Relaxed structures: W4Ir5Zn

Films of W4Ir5Zn were cut with (110) or (101) faces. Each has the bulk's composition, and bare surfaces. Indices refer to the conventional cell of the ordered crystal (P4/mmm). On the tetragonal axes of the simpler crystal in which Zn and W aren't told apart, (110) is of the type {110} and (101) is of the type {501}. The in-plane lattice was held at the bulk's, and all atoms relaxed.

The (110) surface of W4Ir5Zn (P4/mmm), 7.8 Å film, relaxed in r2SCAN:
40
Lattice="18.9371 0 0 0 3.9319 0 0 0 18.8731" pbc="T T F"
Zn 9.469 1.966 6.199
Ir 7.64 0 6.465
Ir 11.297 0 6.465
Ir 0 0 6.615
Ir 3.916 0 6.599
Ir 15.021 0 6.599
W 1.933 1.966 6.624
W 5.903 1.966 6.626
W 13.034 1.966 6.626
W 17.004 1.966 6.624
Zn 9.469 0 8.339
W 1.965 0 8.378
W 5.859 0 8.432
W 13.078 0 8.432
W 16.972 0 8.378
Ir 0 1.966 8.471
Ir 3.909 1.966 8.466
Ir 7.727 1.966 8.456
Ir 11.21 1.966 8.456
Ir 15.028 1.966 8.466
Ir 0 0 10.402
Ir 3.909 0 10.407
Ir 7.727 0 10.417
Ir 11.21 0 10.417
Ir 15.028 0 10.407
W 5.859 1.966 10.442
W 13.078 1.966 10.442
W 1.965 1.966 10.495
Zn 9.469 1.966 10.534
W 16.972 1.966 10.495
W 1.933 0 12.249
W 5.903 0 12.247
W 13.034 0 12.247
W 17.004 0 12.249
Ir 0 1.966 12.259
Ir 3.916 1.966 12.274
Ir 15.021 1.966 12.274
Ir 7.64 1.966 12.408
Ir 11.297 1.966 12.408
Zn 9.469 0 12.674

The (110) surface of W4Ir5Zn (P4/mmm), 7.8 Å film, relaxed in PBEsol:
40
Lattice="18.8966 0 0 0 3.9151 0 0 0 18.8731" pbc="T T F"
Zn 9.448 1.958 6.223
Ir 7.618 0 6.485
Ir 11.279 0 6.485
Ir 0 0 6.626
Ir 3.9 0 6.61
Ir 14.996 0 6.61
W 1.934 1.958 6.63
W 5.88 1.958 6.627
W 13.016 1.958 6.627
W 16.963 1.958 6.63
W 1.957 0 8.388
W 5.839 0 8.438
Zn 9.448 0 8.35
W 13.057 0 8.438
W 16.94 0 8.388
Ir 0 1.958 8.474
Ir 3.896 1.958 8.469
Ir 7.7 1.958 8.46
Ir 11.196 1.958 8.46
Ir 15 1.958 8.469
Ir 0 0 10.399
Ir 3.896 0 10.404
Ir 7.7 0 10.413
Ir 11.196 0 10.413
Ir 15 0 10.404
W 5.839 1.958 10.435
W 13.057 1.958 10.435
W 1.957 1.958 10.485
Zn 9.448 1.958 10.523
W 16.94 1.958 10.485
W 1.934 0 12.243
W 5.88 0 12.246
W 13.016 0 12.246
W 16.963 0 12.243
Ir 0 1.958 12.247
Ir 3.9 1.958 12.263
Ir 14.996 1.958 12.263
Ir 7.618 1.958 12.388
Ir 11.279 1.958 12.388
Zn 9.448 0 12.65

The (101) surface of W4Ir5Zn (P4/mmm), 11.0 Å film, relaxed in r2SCAN:
40
Lattice="19.1402 0 0 0 2.7803 0 0 0 23.4339" pbc="T T F"
Ir 11.436 1.39 6.577
W 1.835 0 6.672
W 5.693 0 7.22
Ir 15.059 1.39 7.217
Zn 9.379 0 7.45
Ir 18.967 1.39 7.673
W 12.975 0 8.135
Ir 3.622 1.39 8.083
Ir 7.44 1.39 8.555
W 16.788 0 8.695
W 1.448 0 9.222
Ir 10.965 1.39 9.245
W 5.426 0 9.78
Ir 14.69 1.39 9.847
Zn 8.961 0 10.302
Ir 18.516 1.39 10.377
W 12.551 0 10.907
Ir 3.252 1.39 10.879
W 16.395 0 11.44
Ir 7.009 1.39 11.446
W 1.136 0 11.994
Ir 10.522 1.39 11.988
W 4.98 0 12.527
Ir 14.279 1.39 12.555
Zn 8.57 0 13.132
Ir 18.156 1.39 13.056
Ir 2.841 1.39 13.587
W 12.105 0 13.654
W 16.083 0 14.212
Ir 6.566 1.39 14.189
W 0.743 0 14.739
Ir 10.09 1.39 14.878
W 4.556 0 15.299
Ir 13.909 1.39 15.351
Ir 17.705 1.39 15.761
Zn 8.152 0 15.984
W 11.838 0 16.214
Ir 2.472 1.39 16.217
W 15.696 0 16.762
Ir 6.095 1.39 16.857

The (101) surface of W4Ir5Zn (P4/mmm), 11.0 Å film, relaxed in PBEsol:
40
Lattice="19.0983 0 0 0 2.7684 0 0 0 23.4339" pbc="T T F"
Ir 11.391 1.384 6.612
W 1.835 0 6.686
W 5.667 0 7.226
Ir 15.03 1.384 7.227
Zn 9.335 0 7.474
Ir 18.934 1.384 7.686
W 12.96 0 8.143
Ir 3.609 1.384 8.105
Ir 7.395 1.384 8.577
W 16.759 0 8.691
W 1.446 0 9.24
Ir 10.947 1.384 9.258
W 5.4 0 9.793
Ir 14.664 1.384 9.849
Zn 8.938 0 10.307
Ir 18.472 1.384 10.381
W 12.533 0 10.909
Ir 3.237 1.384 10.886
W 16.362 0 11.441
Ir 6.984 1.384 11.45
W 1.131 0 11.992
Ir 10.509 1.384 11.984
W 4.959 0 12.525
Ir 14.256 1.384 12.547
Zn 8.554 0 13.127
Ir 18.119 1.384 13.053
W 12.092 0 13.641
Ir 2.828 1.384 13.585
W 16.046 0 14.194
Ir 6.546 1.384 14.176
W 0.734 0 14.743
Ir 10.097 1.384 14.856
W 4.533 0 15.291
Ir 13.884 1.384 15.329
Ir 17.657 1.384 15.748
Zn 8.158 0 15.959
W 11.825 0 16.208
Ir 2.462 1.384 16.207
W 15.658 0 16.748
Ir 6.102 1.384 16.822
